Crystal record: Ba6W3O14 (P3)

This crystal was built from Ba6Mo3O14 (P3) by replacing Mo by W.

Method
We optimised the atoms and lattice with plane-wave r2SCAN in VASP, keeping the symmetry.

Computing times, on virtual CPUs of a shared AMD EPYC server
Method | k-points | One run
r2SCAN (VASP) | 4×4×6 | 3.6 min on 16 CPUs
OFR2 (VASP) | 4×4×6 | 3.7 min on 12 CPUs
One run is the wall time to compute the 23-atom cell from scratch, at fixed geometry with those k-points, plus any analysis of its bands, orbitals and charges, which differs between methods.

The density of states is a broadened average over interpolated bands, and can be 20% or more from the value at the Fermi level itself.

Properties
Property | r2SCAN
Formation energy (eV/atom) | −2.741
Volume per atom (Å³) | 18.16
Density of states within 0.4 eV of E_F (states/eV per atom) | 0.60

It has no band gap in r2SCAN, and the states at the Fermi level are mainly W d and O p. The machine-learned potential SevenNet-l3i5 has no result, as it relaxes the crystal to another structure.

Structure
The crystal is trigonal (P3). Its primitive cell in extended XYZ format, in Å:
23
Lattice="9.7043 0 0 -4.8521 8.4042 0 0 0 5.1206" pbc="T T T"
O 0 0 3.807
O 0 5.603 1.061
O -0.384 1.665 1.113
O 3.602 7.239 1.113
O -3.218 7.904 1.113
O -1.636 6.081 3.529
O 0.404 3.947 3.529
O 1.232 6.78 3.529
O 3.255 2.316 0.262
O 6.071 1.661 0.262
O 5.231 4.427 0.262
O 4.486 1.17 2.42
O 6.448 3.3 2.42
O 3.623 3.934 2.42
W 0 0 0.506
W 0 5.603 2.876
W 4.852 2.801 1.341
Ba -1.945 3.681 0.005
Ba 2.637 4.879 0.005
Ba -0.692 8.248 0.005
Ba 1.993 1.903 2.801
Ba 7.06 0.775 2.801
Ba 5.504 5.726 2.801